Relaxed structures: Mg2SiO4

In Mg2SiO4, a fraction x of the Si atoms was replaced by Ge. Every composition used one cell of 14 atoms with 2 of these sites, and the atoms and the lattice relaxed.

Mg4SiGeO8 (F-43m), relaxed in LDA (SIESTA):
{"group": "F-43m", "cell": {"a": 8.109}, "sites": [["Ge", "4a", 0, 0, 0], ["Mg", "16e", 0.1248, 0.1248, 0.3752], ["O", "16e", 0.1265, 0.1265, 0.1265], ["O", "16e", 0.1309, 0.1309, 0.6309], ["Si", "4d", 0.25, 0.25, 0.75]]}
